Computed properties of Mg3Y3Hg3TlIn2 (Imm2)

Mg3Y3Hg3TlIn2 was modelled from MgYHgTl (F-43m) by replacing 66.7% of the Tl by In in an ordered pattern.

We optimised the atoms and lattice with plane-wave PBEsol in GPAW, keeping the symmetry. For comparison we relaxed it with the machine-learned potential PET-MAD-S 1.6 and r2SCAN (VASP).

Computing times, on virtual CPUs of a shared Intel Xeon server
Method | k-points | One run
PBEsol (GPAW) | 6×6×6 | 4.9 min on 8 CPUs
r2SCAN (VASP) | 6×6×6 | not given
MVS (VASP) | 6×6×6 | not given
HSE06 (VASP) | 4×4×4 | not given
PET-MAD-S 1.6 | n/a | under 1 s on 1 CPU
One run is the wall time to compute the 12-atom cell from scratch, at fixed geometry with those k-points, plus any analysis of its bands, orbitals and charges, which differs between methods.

The density of states is a broadened average over interpolated bands, and can be 20% or more from the value at the Fermi level itself.

Orthorhombic, Imm2 (No. 44), with a = 5.069 Å, b = 15.174 Å, c = 7.187 Å
Mg 2a (0, 0, 0.501), 4d (0, 0.3328, 0.499)
Y 2a (0, 0, 0.002), 4d (0, 0.3344, 0.999)
Hg 2b (0, 1/2, 0.253), 4d (0, 0.1687, 0.250)
Tl 2b (1/2, 0, 0.248)
In 4d (0, 0.1668, 0.749)

Method | Formation energy (eV/atom) | Volume per atom (Å³) | Bulk modulus (GPa) | Density of states within 0.4 eV of E_F (states/eV per atom)
PBEsol | −0.463 | 23.04 | n/a | 0.33
PET-MAD-S 1.6 | −0.439 | 23.64 | 55 | n/a
r2SCAN | −0.448 | 23.72 | n/a | 0.31

It has no band gap in PBEsol.

At 0 K, PET-MAD-S 1.6 finds no imaginary vibration in a supercell of 24 atoms.